Relaxed structures from a DFT study of interstitial Ni in Ta3N5 (Cmcm)

They can include metastable forms and reference structures, such as a clean host or a free molecule. Learned potentials proposed many of the starting structures, and made any amorphous part.

A periodic cell (N50NiTa30, charge +2, atomic moments summing to 1.9 μB), relaxed in r2SCAN:
81
Lattice="0 -10.2616 0 0 0 10.2984 -9.6807 -5.1308 0" pbc="T T T"
Ta -7.764 -11.706 0.559
Ta -3.833 -11.697 0.561
Ta -9.671 -6.549 0.594
Ta -5.795 -6.55 0.593
Ta -1.923 -6.549 0.59
N -9.679 -12.268 0.748
N -7.735 -7.159 0.735
N -3.864 -7.164 0.728
N -1.923 -2.011 0.75
N -5.799 -12.153 0.86
N -9.677 -14.959 1.193
N -7.516 -9.826 1.216
N -4.106 -9.826 1.223
N -5.793 -4.676 1.167
N -1.924 -4.699 1.196
Ni -5.832 -10.35 2.272
N -5.801 -7.531 2.543
Ta -9.675 -13.442 2.557
N -7.735 -12.779 2.554
Ta -7.753 -8.223 2.55
Ta -3.863 -8.234 2.555
N -9.679 -7.617 2.553
N -1.927 -7.635 2.551
Ta -5.807 -3.222 2.574
Ta -1.945 -3.178 2.554
N -3.866 -2.508 2.561
N -7.467 -9.855 3.829
N -4.082 -9.851 3.848
N -9.673 -14.968 3.907
N -5.79 -4.718 3.918
N -1.918 -4.707 3.907
N -9.671 -12.277 4.357
N -5.799 -12.312 4.372
N -7.736 -7.182 4.366
N -3.864 -7.175 4.371
N -1.929 -2.02 4.361
Ta -7.729 -11.703 4.503
Ta -3.861 -11.706 4.51
Ta -5.795 -6.557 4.529
Ta -1.914 -6.556 4.511
Ta -0.001 -1.429 4.51
Ta -9.669 -14.088 5.743
Ta -7.722 -8.941 5.746
Ta -3.869 -8.944 5.744
Ta -1.924 -3.826 5.745
Ta -5.798 -3.811 5.761
N -7.733 -13.469 5.889
N -9.662 -8.354 5.872
N -1.927 -8.356 5.882
N -5.793 -8.339 5.9
N -3.857 -3.21 5.893
N -7.801 -10.794 6.32
N -3.809 -10.793 6.332
N -9.66 -5.675 6.353
N -5.807 -5.665 6.361
N -1.935 -5.676 6.353
N -9.668 -13.016 7.708
N -5.794 -12.979 7.698
Ta -7.737 -12.315 7.69
N -7.73 -7.926 7.689
N -3.861 -7.913 7.699
Ta -9.673 -7.202 7.694
Ta -5.787 -7.206 7.689
Ta -1.905 -7.204 7.694
N -1.919 -2.756 7.707
Ta -3.838 -2.051 7.691
N -7.8 -10.781 9.048
N -9.645 -5.669 9.043
N -1.948 -5.668 9.046
N -5.802 -5.648 9.025
N -3.783 -10.779 9.054
N -7.719 -13.44 9.538
N -1.928 -8.353 9.529
N -9.667 -8.349 9.53
N -5.801 -8.3 9.507
N -3.876 -3.178 9.54
Ta -7.736 -8.923 9.616
Ta -3.872 -8.918 9.62
Ta -5.801 -3.839 9.62
Ta -9.677 -14.084 9.65
Ta -1.929 -3.819 9.655

A periodic cell (N100NiTa60), relaxed in r2SCAN:
161
Lattice="5.8084 -5.1308 10.2984 5.8084 -5.1308 -10.2984 13.553 5.1308 0" pbc="T T T"
Ta 15.47 -1.361 -9.674
N 13.533 -1.975 -9.549
N 5.808 -4.638 -9.073
Ta 9.727 -3.092 -7.725
Ta 13.502 -3.09 -7.724
N 15.464 -2.415 -7.725
N 11.616 -2.261 -7.685
N 5.81 -4.637 -6.377
N 9.705 -4.632 -6.37
N 13.533 -4.631 -6.369
N 15.48 0.498 -6.377
N 9.683 -1.962 -5.893
N 13.549 -1.96 -5.893
N 17.415 -1.956 -5.912
N 21.294 -1.954 -5.916
Ta 9.675 -6.481 -5.768
Ta 7.751 -1.363 -5.773
Ta 15.478 -1.355 -5.771
Ta 19.354 -1.358 -5.775
Ta 11.617 -1.343 -5.753
Ta 13.554 -3.751 -4.526
Ta 5.813 -3.75 -4.537
Ta 9.688 -3.75 -4.527
Ta 17.424 -3.744 -4.541
Ta 15.489 1.381 -4.533
N 3.874 -3.152 -4.392
N 7.748 -3.154 -4.388
N 11.621 -3.14 -4.378
N 15.49 -3.149 -4.389
N 19.362 -3.146 -4.394
N 13.555 1.992 -4.39
N 9.68 -5.608 -3.925
N 13.56 -5.608 -3.924
N 7.745 -0.474 -3.928
N 15.487 -0.47 -3.925
N 19.361 -0.47 -3.928
N 11.619 -0.45 -3.898
N 11.623 -7.828 -2.575
Ta 9.687 -7.144 -2.576
Ta 13.565 -7.14 -2.576
N 5.81 -2.683 -2.573
N 9.689 -2.695 -2.572
N 13.56 -2.691 -2.572
N 17.431 -2.683 -2.58
N 21.301 -2.692 -2.577
Ta 3.869 -2.006 -2.583
Ta 7.757 -2.005 -2.583
Ta 11.627 -2.004 -2.57
Ta 15.494 -2.005 -2.577
Ta 19.368 -2.008 -2.588
N 15.485 2.436 -2.574
N 11.612 2.452 -2.568
Ta 13.552 3.126 -2.572
N 9.696 -5.611 -1.229
N 13.568 -5.611 -1.224
N 17.436 -5.581 -1.239
N 21.283 -5.601 -1.222
N 3.831 -0.479 -1.24
N 7.792 -0.478 -1.238
N 11.623 -0.473 -1.218
N 15.483 -0.474 -1.227
N 19.367 -0.46 -1.241
N 9.683 -8.286 -0.761
N 13.567 -8.293 -0.758
N 3.865 -3.156 -0.758
N 7.754 -3.157 -0.758
N 11.631 -3.159 -0.764
N 15.497 -3.147 -0.761
N 19.367 -3.119 -0.756
N 9.664 1.976 -0.758
N 13.539 1.978 -0.765
Ta 11.625 -8.885 -0.618
Ta 5.81 -3.766 -0.644
Ta 9.702 -3.761 -0.623
Ta 13.565 -3.76 -0.618
Ta 17.432 -3.738 -0.626
Ta 21.299 -3.75 -0.616
Ta 7.727 1.372 -0.629
Ta 11.603 1.377 -0.616
Ta 15.469 1.375 -0.622
Ta 9.689 -6.495 0.619
Ta 13.568 -6.5 0.622
Ta 17.425 -6.463 0.608
Ta 3.844 -1.422 0.589
Ta 7.773 -1.42 0.588
Ta 11.631 -1.358 0.623
Ta 15.493 -1.357 0.62
Ta 19.366 -1.342 0.625
Ta 13.534 3.771 0.621
N 15.509 -7.107 0.749
N 11.629 -7.093 0.758
N 9.716 -1.978 0.766
N 13.561 -1.968 0.763
N 21.3 -1.952 0.76
N 5.809 -1.852 0.769
N 17.433 -1.939 0.763
N 11.597 3.173 0.758
N 15.452 3.158 0.764
N 5.813 -4.599 1.204
N 9.692 -4.645 1.222
N 13.569 -4.646 1.225
N 17.431 -4.618 1.221
N 21.282 -4.635 1.226
N 3.876 0.474 1.248
N 7.739 0.476 1.249
N 11.607 0.495 1.227
N 15.473 0.492 1.224
Ni 5.808 0.116 1.309
Ta 11.63 -8.233 2.57
N 9.687 -7.554 2.571
N 13.572 -7.553 2.572
Ta 5.804 -3.102 2.603
Ta 9.689 -3.11 2.575
Ta 13.558 -3.107 2.575
Ta 17.426 -3.091 2.58
Ta 21.299 -3.098 2.573
N 3.863 -2.441 2.565
N 7.752 -2.436 2.569
N 11.629 -2.426 2.582
N 15.495 -2.415 2.576
N 19.365 -2.399 2.572
Ta 11.592 2.032 2.572
Ta 15.469 2.027 2.576
N 13.533 2.713 2.58
N 5.811 -4.632 3.92
N 9.689 -4.642 3.921
N 13.562 -4.641 3.922
N 17.427 -4.617 3.934
N 11.61 0.498 3.917
N 15.477 0.496 3.924
N 11.622 -7.094 4.383
N 5.809 -1.953 4.392
N 9.683 -1.957 4.382
N 13.557 -1.959 4.387
N 21.301 -1.957 4.385
N 17.428 -1.941 4.39
Ta 9.685 -6.494 4.526
Ta 7.75 -1.351 4.526
Ta 11.62 -1.353 4.521
Ta 15.489 -1.355 4.534
Ta 19.363 -1.355 4.536
Ta 9.684 -3.752 5.762
Ta 13.558 -3.752 5.763
Ta 5.813 -3.746 5.773
Ta 17.426 -3.742 5.777
Ta 15.492 1.381 5.765
N 3.874 -3.151 5.906
N 7.749 -3.15 5.904
N 11.62 -3.148 5.901
N 15.49 -3.143 5.909
N 9.687 -5.604 6.369
N 11.62 -0.464 6.362
N 15.49 -0.467 6.377
N 19.368 -0.466 6.375
N 9.683 -2.693 7.715
N 13.555 -2.691 7.716
Ta 11.624 -1.997 7.701
Ta 15.488 -2.002 7.726
N 19.356 -0.473 9.073
N 11.617 -3.12 9.486
Ta 9.698 -3.761 9.669

A periodic cell (N50NiTa30, charge +1, atomic moments summing to 0.9 μB), relaxed in r2SCAN:
81
Lattice="0 -10.2616 0 0 0 10.2984 -9.6807 -5.1308 0" pbc="T T T"
Ta -7.785 -11.681 0.589
Ta -3.822 -11.683 0.585
Ta -9.66 -6.506 0.61
Ta -5.805 -6.49 0.642
Ta -1.948 -6.507 0.616
N -7.738 -7.115 0.748
N -3.881 -7.114 0.746
N -5.806 -12.085 0.783
N -0.027 -7.114 0.76
N -1.906 -1.988 0.762
Ni -5.809 -9.849 0.993
N -9.677 -14.917 1.216
N -7.753 -9.789 1.217
N -3.864 -9.792 1.215
N -1.948 -4.656 1.217
N -5.806 -4.609 1.194
N -7.75 -12.708 2.553
Ta -0.016 -8.257 2.57
Ta -7.762 -8.224 2.58
Ta -3.874 -8.225 2.577
N -9.677 -7.567 2.576
N -1.944 -7.573 2.57
N -5.812 -7.501 2.58
Ta -5.818 -3.115 2.586
Ta -1.939 -3.126 2.57
N -3.869 -2.443 2.557
N -7.731 -9.778 3.911
N -3.88 -9.779 3.91
N -0.003 -9.787 3.918
N -1.923 -4.657 3.919
N -5.809 -4.648 3.921
N -5.811 -12.236 4.378
N -7.744 -7.103 4.389
N -3.873 -7.103 4.385
N -0.003 -7.108 4.375
N -1.937 -1.979 4.378
Ta -7.749 -11.636 4.516
Ta -3.867 -11.637 4.513
Ta -5.807 -6.501 4.532
Ta -1.933 -6.503 4.529
Ta -0.002 -1.373 4.526
Ta -7.742 -8.897 5.747
Ta -3.871 -8.899 5.745
Ta -0.002 -8.899 5.757
Ta -5.808 -3.757 5.76
Ta -1.933 -3.767 5.758
N -7.743 -13.427 5.898
N -9.673 -8.298 5.908
N -5.805 -8.287 5.908
N -1.938 -8.299 5.91
N -3.869 -3.165 5.896
N -7.739 -10.75 6.353
N -3.883 -10.75 6.352
N -5.803 -5.615 6.383
N -1.935 -5.619 6.366
N -0.01 -0.487 6.367
N -9.674 -12.97 7.715
N -5.805 -12.961 7.715
Ta -7.741 -12.278 7.702
Ta -3.854 -12.279 7.699
N -7.735 -7.834 7.733
N -3.875 -7.833 7.733
Ta -5.797 -7.139 7.704
Ta -1.912 -7.148 7.713
N -1.934 -2.709 7.715
Ta -0.002 -2.017 7.71
N -7.821 -10.754 9.045
N -3.787 -10.754 9.043
N -9.663 -5.622 9.064
N -5.811 -5.625 9.065
N -1.94 -5.624 9.065
N -7.735 -13.416 9.546
N -1.918 -8.296 9.529
N -3.877 -3.156 9.542
N -0.017 -3.164 9.528
Ta -7.787 -8.896 9.607
Ta -3.835 -8.898 9.606
N -5.806 -8.357 9.604
Ta -5.812 -3.789 9.633
Ta -0.001 -8.908 9.671
Ta -1.942 -3.779 9.671

A periodic cell (N100NiTa60, charge +3, atomic moments summing to 0.9 μB), relaxed in r2SCAN:
161
Lattice="5.8084 -5.1308 10.2984 5.8084 -5.1308 -10.2984 13.553 5.1308 0" pbc="T T T"
Ta 15.484 -1.371 -9.661
N 13.549 -1.969 -9.539
N 5.72 -4.654 -9.065
Ta 9.749 -3.093 -7.758
Ta 13.569 -3.115 -7.717
N 11.653 -2.402 -7.714
N 15.483 -2.423 -7.721
N 7.746 -2.85 -7.551
Ni 7.745 -4.799 -6.645
N 5.897 -4.673 -6.389
N 9.592 -4.671 -6.389
N 13.572 -4.649 -6.364
N 15.469 0.484 -6.364
N 7.746 -6.719 -6.051
N 9.687 -2 -5.906
N 13.55 -1.982 -5.89
N 17.392 -1.972 -5.912
Ta 11.619 -1.36 -5.76
Ta 15.464 -1.367 -5.759
Ta 9.751 -6.562 -5.719
Ta 7.746 -1.381 -5.712
Ta 19.29 -1.433 -5.718
Ta 13.567 -3.773 -4.521
Ta 17.423 -3.781 -4.512
Ta 15.471 1.369 -4.525
Ta 5.784 -3.725 -4.416
Ta 9.71 -3.725 -4.416
N 3.857 -3.165 -4.381
N 7.745 -3.187 -4.351
N 11.631 -3.162 -4.384
N 15.5 -3.174 -4.373
N 19.391 -3.123 -4.421
N 13.54 1.977 -4.373
N 9.784 -5.6 -3.91
N 13.57 -5.628 -3.917
N 7.765 -0.494 -3.919
N 11.605 -0.474 -3.916
N 15.475 -0.484 -3.916
N 19.267 -0.469 -3.911
N 11.607 -7.85 -2.576
Ta 13.556 -7.175 -2.606
N 5.801 -2.707 -2.575
N 9.691 -2.703 -2.579
N 13.564 -2.695 -2.564
N 17.443 -2.707 -2.576
N 21.305 -2.677 -2.557
Ta 3.844 -2.006 -2.557
Ta 11.649 -1.997 -2.564
Ta 15.51 -2.012 -2.578
N 11.609 2.415 -2.556
N 15.482 2.432 -2.559
Ta 13.539 3.106 -2.558
Ta 9.69 -7.124 -2.545
Ta 7.748 -2.013 -2.538
Ta 19.366 -1.992 -2.545
N 9.673 -5.609 -1.211
N 13.551 -5.609 -1.235
N 17.421 -5.615 -1.219
N 21.301 -5.618 -1.212
N 3.848 -0.487 -1.209
N 7.736 -0.488 -1.215
N 11.636 -0.488 -1.213
N 15.503 -0.474 -1.219
N 19.373 -0.48 -1.213
N 13.55 -8.301 -0.764
N 7.75 -3.164 -0.759
N 11.618 -3.164 -0.764
N 15.499 -3.146 -0.76
N 9.687 -8.277 -0.741
N 3.878 -3.157 -0.746
N 19.366 -3.159 -0.749
N 9.675 1.958 -0.741
N 13.553 1.972 -0.743
Ta 11.614 -8.91 -0.614
Ta 5.812 -3.764 -0.583
Ta 9.689 -3.759 -0.582
Ta 17.43 -3.762 -0.615
Ta 21.302 -3.767 -0.594
Ta 13.56 -3.721 -0.609
Ta 7.735 1.365 -0.604
Ta 11.616 1.364 -0.605
Ta 15.491 1.373 -0.624
Ta 13.551 -6.469 0.509
Ta 9.664 -6.502 0.628
Ta 17.437 -6.485 0.622
Ta 3.892 -1.381 0.636
Ta 7.754 -1.372 0.642
Ta 11.618 -1.377 0.631
Ta 15.498 -1.373 0.612
Ta 19.359 -1.383 0.629
Ta 13.533 3.75 0.632
N 11.643 -7.081 0.818
N 15.461 -7.085 0.811
N 5.821 -1.986 0.771
N 9.69 -1.977 0.767
N 13.561 -2.001 0.758
N 17.42 -1.971 0.767
N 21.293 -1.97 0.771
N 11.61 3.141 0.768
N 15.491 3.183 0.777
N 5.812 -4.659 1.236
N 9.685 -4.652 1.236
N 13.565 -4.665 1.229
N 17.425 -4.641 1.233
N 21.298 -4.647 1.236
N 3.971 0.476 1.233
N 7.744 0.48 1.235
N 11.612 0.468 1.238
N 15.481 0.487 1.235
Ta 11.553 -8.225 2.545
Ta 15.488 2 2.53
N 9.639 -7.543 2.588
Ta 5.822 -3.133 2.58
Ta 9.689 -3.123 2.593
Ta 13.551 -3.136 2.58
Ta 17.418 -3.111 2.585
Ta 21.273 -3.113 2.592
N 3.889 -2.464 2.595
N 7.764 -2.43 2.578
N 11.631 -2.438 2.581
N 15.484 -2.393 2.594
N 19.347 -2.422 2.586
Ta 11.608 1.996 2.572
N 13.541 2.666 2.596
N 9.686 -4.655 3.934
N 13.557 -4.685 3.922
N 5.822 -4.647 3.944
N 17.415 -4.64 3.933
N 11.617 0.479 3.944
N 15.488 0.579 4.002
N 11.61 -7.132 4.395
N 5.847 -1.967 4.384
N 9.698 -1.983 4.401
N 13.559 -1.992 4.398
N 17.415 -1.955 4.396
N 21.286 -1.976 4.409
Ta 9.67 -6.503 4.542
Ta 7.774 -1.369 4.527
Ta 11.628 -1.374 4.536
Ta 15.488 -1.361 4.504
Ta 19.354 -1.37 4.542
Ta 5.814 -3.779 5.787
Ta 9.697 -3.771 5.778
Ta 13.559 -3.751 5.773
Ta 17.417 -3.752 5.776
N 7.747 -3.179 5.916
N 11.628 -3.167 5.919
N 3.848 -3.122 5.876
N 15.488 -3.103 5.898
Ta 15.49 1.303 5.881
N 9.685 -5.619 6.388
N 11.646 -0.489 6.388
N 15.481 -0.491 6.419
N 19.328 -0.483 6.395
N 9.684 -2.712 7.728
N 13.552 -2.73 7.73
Ta 11.62 -2.028 7.737
Ta 15.486 -2.041 7.768
N 19.364 -0.488 9.088
N 11.607 -3.153 9.552
Ta 9.681 -3.772 9.684

A periodic cell (N50NiTa30, charge +3, atomic moments summing to 0.9 μB), relaxed in r2SCAN:
81
Lattice="0 -10.2616 0 0 0 10.2984 -9.6807 -5.1308 0" pbc="T T T"
Ta -3.897 -11.608 0.642
Ta -5.801 -6.48 0.639
Ta -0.005 -1.362 0.65
Ta -7.741 -11.623 0.672
Ta -1.957 -6.493 0.671
N -5.823 -12.224 0.796
N -7.754 -7.074 0.8
N -3.88 -7.094 0.798
N -0.011 -7.102 0.796
N -1.946 -1.945 0.798
N -7.735 -9.76 1.279
N -3.896 -9.769 1.255
N -0.02 -9.772 1.277
N -5.806 -4.64 1.254
N -1.981 -4.629 1.278
N -7.762 -12.694 2.638
Ta -3.886 -8.252 2.601
Ta -0.019 -8.255 2.563
Ta -7.707 -8.186 2.566
N -5.81 -7.558 2.603
N -1.941 -7.564 2.643
Ta -5.831 -3.121 2.6
Ta -2.01 -3.053 2.562
N -3.897 -2.417 2.595
N -0.012 -2.44 2.624
N -9.678 -14.803 4.038
N -7.792 -9.773 3.977
N -3.859 -9.764 3.968
N -5.827 -4.633 3.965
N -1.882 -4.642 3.976
Ni -0.008 -4.712 4.204
N -5.776 -12.233 4.407
N -7.762 -7.092 4.415
N -3.923 -7.098 4.41
N -0.007 -6.7 4.352
N -1.944 -1.973 4.413
Ta -0.008 -1.34 4.47
Ta -7.656 -11.672 4.605
Ta -3.854 -11.613 4.566
Ta -5.841 -6.479 4.565
Ta -2.038 -6.543 4.607
N -0.004 -3.341 5.716
Ta -3.867 -8.894 5.811
Ta -5.84 -3.763 5.806
N -7.79 -13.384 5.92
Ta -0.014 -8.972 5.929
Ta -7.668 -8.877 5.895
N -5.781 -8.271 5.946
N -1.907 -8.25 5.913
Ta -2.037 -3.74 5.9
N -3.918 -3.143 5.951
N -7.615 -10.733 6.437
N -3.85 -10.734 6.41
N -5.857 -5.602 6.411
N -2.084 -5.6 6.435
N -0.029 -0.559 6.398
N -7.78 -7.821 7.722
N -1.91 -2.696 7.719
N -5.826 -12.945 7.756
Ta -7.736 -12.253 7.783
Ta -3.899 -12.255 7.769
N -3.868 -7.813 7.757
N -0.008 -7.837 7.782
Ta -9.678 -7.098 7.844
Ta -5.787 -7.123 7.766
Ta -1.948 -7.117 7.785
N -7.785 -10.735 9.131
N -3.893 -10.728 9.102
N -9.677 -5.601 9.118
N -5.808 -5.599 9.103
N -1.907 -5.603 9.131
N -7.751 -13.408 9.588
N -5.83 -8.279 9.555
N -1.949 -8.275 9.585
N -3.87 -3.145 9.556
N -0.009 -3.144 9.604
Ta -7.753 -8.893 9.737
Ta -3.89 -8.876 9.713
Ta -0.012 -8.836 9.727
Ta -1.951 -3.76 9.735
Ta -5.816 -3.746 9.714

A periodic cell (N50NiTa30, charge +3, atomic moments summing to 0.9 μB), relaxed in r2SCAN:
81
Lattice="0 -10.2616 0 0 0 10.2984 -9.6807 -5.1308 0" pbc="T T T"
Ta -7.712 -11.657 0.64
N -3.869 -7.029 0.613
Ta -0.011 -1.399 0.644
N -5.757 -12.299 0.748
Ta -5.875 -6.552 0.728
Ta -1.847 -6.554 0.733
N -1.979 -2.036 0.743
N -9.642 -12.268 0.775
Ta -3.861 -11.564 0.771
N -7.77 -7.14 0.772
N -7.708 -9.816 1.247
N -0.028 -9.815 1.247
N -3.856 -9.729 1.251
N -5.901 -4.692 1.265
N -1.84 -4.691 1.265
Ta -9.661 -13.424 2.604
N -7.734 -12.736 2.587
Ta -7.768 -8.292 2.6
Ta -3.876 -8.251 2.625
N -5.79 -7.579 2.563
N -1.948 -7.577 2.563
Ta -5.823 -3.163 2.614
Ta -1.928 -3.162 2.615
N -0.006 -2.477 2.583
N -3.87 -2.44 2.621
N -9.665 -14.943 3.94
N -7.739 -9.811 3.942
N -3.875 -9.796 3.931
N -5.768 -4.675 3.96
N -1.956 -4.674 3.961
N -5.811 -12.26 4.41
N -7.727 -7.136 4.393
N -3.869 -7.125 4.411
N -0.012 -7.14 4.399
N -1.926 -1.999 4.407
Ta -3.867 -11.708 4.545
Ta -7.748 -11.662 4.55
Ta -9.668 -6.53 4.553
Ta -5.814 -6.508 4.574
Ta -1.924 -6.509 4.575
Ta -3.868 -8.928 5.693
Ta -9.663 -14.06 5.784
Ta -7.751 -8.932 5.782
Ta -5.819 -3.777 5.801
Ta -1.914 -3.777 5.801
N -7.735 -13.447 5.923
N -9.675 -8.318 5.924
N -3.865 -3.155 5.915
N -5.778 -8.335 5.966
N -1.953 -8.335 5.963
N -7.756 -10.773 6.386
N -3.86 -10.748 6.402
N -9.669 -5.643 6.386
N -5.858 -5.637 6.401
N -1.887 -5.636 6.402
N -9.642 -13.017 7.728
Ta -7.721 -12.297 7.737
Ta -3.858 -12.264 7.682
N -7.769 -7.876 7.736
Ta -9.677 -7.164 7.74
Ta -5.872 -7.204 7.71
Ta -1.848 -7.207 7.709
N -5.789 -12.972 7.763
N -1.941 -2.705 7.767
N -3.864 -7.563 7.896
N -7.735 -10.786 9.098
N -9.678 -5.656 9.098
Ni -3.865 -5.656 9.121
N -5.794 -5.648 9.1
N -1.94 -5.646 9.098
N -3.872 -10.868 9.184
N -3.869 -3.679 9.423
N -7.766 -13.448 9.547
N -5.806 -8.339 9.54
N -1.923 -8.33 9.539
Ta -3.87 -8.924 9.65
N -9.649 -8.318 9.553
Ta -7.73 -8.938 9.693
Ta -0.01 -8.941 9.697
Ta -5.885 -3.757 9.739
Ta -1.857 -3.757 9.736

A periodic cell (N50NiTa30, charge +4), relaxed in HSE06:
81
Lattice="0 -10.2616 0 0 0 10.2984 -9.6807 -5.1308 0" pbc="T T T"
Ta -7.758 -11.654 0.613
Ta -3.866 -11.653 0.613
Ta -5.809 -6.528 0.628
Ta -1.942 -6.523 0.627
Ta 0.001 -1.394 0.632
N -5.814 -12.252 0.773
N -7.74 -7.144 0.795
N -3.884 -7.145 0.794
N -0.012 -7.127 0.792
N -1.936 -1.997 0.786
N -7.782 -9.807 1.244
N -3.85 -9.806 1.246
N -0.011 -9.799 1.225
N -5.804 -4.655 1.227
N -1.941 -4.671 1.223
Ta -5.818 -3.173 2.538
N -7.756 -12.743 2.599
Ta -7.726 -8.298 2.57
Ta -3.917 -8.299 2.575
Ta -0.065 -8.301 2.558
N -9.65 -7.626 2.591
N -1.985 -7.638 2.603
N -5.817 -7.526 2.601
Ta -1.9 -3.171 2.553
N -3.871 -2.472 2.599
N -9.648 -14.92 3.955
N -7.404 -9.838 4.016
N -4.215 -9.834 4.018
N -1.968 -4.657 3.952
N -5.801 -4.621 3.968
N -5.812 -12.145 4.438
Ta -7.831 -11.775 4.428
Ta -3.79 -11.771 4.438
N -7.744 -7.189 4.444
N -0.052 -7.092 4.381
N -1.893 -1.97 4.375
N -3.885 -7.181 4.45
Ta -9.653 -6.499 4.53
Ta -5.807 -6.503 4.491
Ta -1.967 -6.499 4.529
Ni -5.812 -10.274 5.165
Ta -9.655 -14.044 5.8
Ta -5.814 -3.781 5.837
Ta -1.97 -3.788 5.796
N -7.736 -13.365 5.877
Ta -7.835 -8.774 5.886
Ta -3.794 -8.773 5.898
N -5.812 -8.391 5.895
N -1.892 -8.325 5.947
N -3.877 -3.097 5.883
N -0.049 -3.19 5.952
N -7.402 -10.712 6.31
N -4.225 -10.708 6.313
N -5.821 -5.66 6.362
N -9.653 -5.627 6.372
N -1.975 -5.629 6.373
N -5.806 -13.019 7.728
N -9.637 -12.909 7.725
N -7.751 -7.814 7.73
N -3.864 -7.806 7.731
N -1.971 -2.658 7.734
Ta -3.894 -12.25 7.755
Ta -7.706 -12.246 7.751
Ta -5.802 -7.115 7.783
Ta -1.876 -7.115 7.77
Ta -0.041 -1.984 7.771
N -7.774 -10.74 9.082
N -3.837 -10.74 9.081
N -5.818 -5.63 9.1
N -1.929 -5.616 9.103
N 0 -0.484 9.101
N -7.737 -13.403 9.532
N -1.928 -8.289 9.536
N -0.006 -3.155 9.542
N -3.882 -3.141 9.53
N -5.806 -8.293 9.553
Ta -9.678 -14.025 9.7
Ta -7.756 -8.89 9.711
Ta -3.862 -8.893 9.714
Ta -5.812 -3.758 9.695
Ta -1.943 -3.759 9.694

A periodic cell (N50NiTa30, charge +3, net moment 1 μB), relaxed in HSE06:
81
Lattice="0 -10.2616 0 0 0 10.2984 -9.6807 -5.1308 0" pbc="T T T"
Ta -7.752 -11.611 0.606
Ta -3.858 -11.613 0.605
Ta -5.806 -6.541 0.619
Ta -1.929 -6.498 0.625
Ta -0.001 -1.368 0.625
N -9.675 -12.24 0.774
N -5.808 -12.229 0.773
N -7.746 -7.113 0.766
N -3.869 -7.111 0.768
N -1.942 -1.978 0.769
N -7.719 -9.774 1.209
N -3.897 -9.774 1.208
N -0.01 -9.776 1.23
N -5.811 -4.64 1.222
N -1.929 -4.645 1.229
Ta -5.816 -13.335 2.568
N -7.75 -12.665 2.595
Ta -7.76 -8.27 2.559
Ta -3.875 -8.271 2.557
Ta -0.031 -8.258 2.567
N -9.674 -7.569 2.59
N -5.809 -7.555 2.559
N -1.946 -7.568 2.592
Ta -1.918 -3.128 2.568
N -3.867 -2.401 2.594
N -9.64 -14.908 3.935
N -7.836 -9.795 3.926
N -3.774 -9.793 3.925
N -5.795 -4.616 3.901
N -1.961 -4.644 3.935
N -5.808 -12.265 4.397
Ta -7.774 -11.661 4.446
Ta -3.832 -11.658 4.441
N -7.709 -7.144 4.422
N -3.908 -7.145 4.427
N -0.007 -7.097 4.396
Ta -5.803 -6.423 4.428
N -1.926 -1.966 4.397
Ta -9.674 -6.486 4.535
Ta -1.933 -6.487 4.529
Ta -7.819 -8.828 5.721
Ta -3.793 -8.826 5.723
Ta -9.663 -14.025 5.771
Ta -1.948 -3.764 5.773
Ta -5.804 -3.734 5.765
N -7.738 -13.4 5.936
N -1.904 -8.277 5.917
N -3.865 -3.132 5.94
N -0.022 -3.144 5.924
N -5.807 -8.672 6.07
N -5.814 -5.674 6.286
N -7.63 -10.719 6.394
N -3.988 -10.718 6.39
N -1.937 -5.612 6.363
N -0.005 -0.48 6.364
Ni -5.807 -10.571 6.69
N -5.804 -12.619 7.587
N -7.741 -7.788 7.717
N -3.864 -7.784 7.71
N -0.026 -7.838 7.736
Ta -9.655 -7.116 7.74
Ta -1.935 -7.116 7.739
N -1.899 -2.714 7.744
Ta -7.812 -12.3 7.782
Ta -5.794 -7.089 7.774
Ta -3.786 -2.04 7.781
N -7.8 -10.731 9.078
N -3.81 -10.73 9.076
N -5.798 -5.584 9.075
N -1.918 -5.606 9.095
N -0.005 -0.473 9.096
N -7.722 -13.424 9.509
N -5.803 -8.254 9.537
N -1.933 -8.273 9.549
N -3.887 -3.159 9.511
N -9.675 -8.272 9.55
Ta -7.761 -8.865 9.675
Ta -3.854 -8.866 9.676
Ta -0.017 -8.892 9.697
Ta -1.915 -3.762 9.693
Ta -5.807 -3.764 9.785
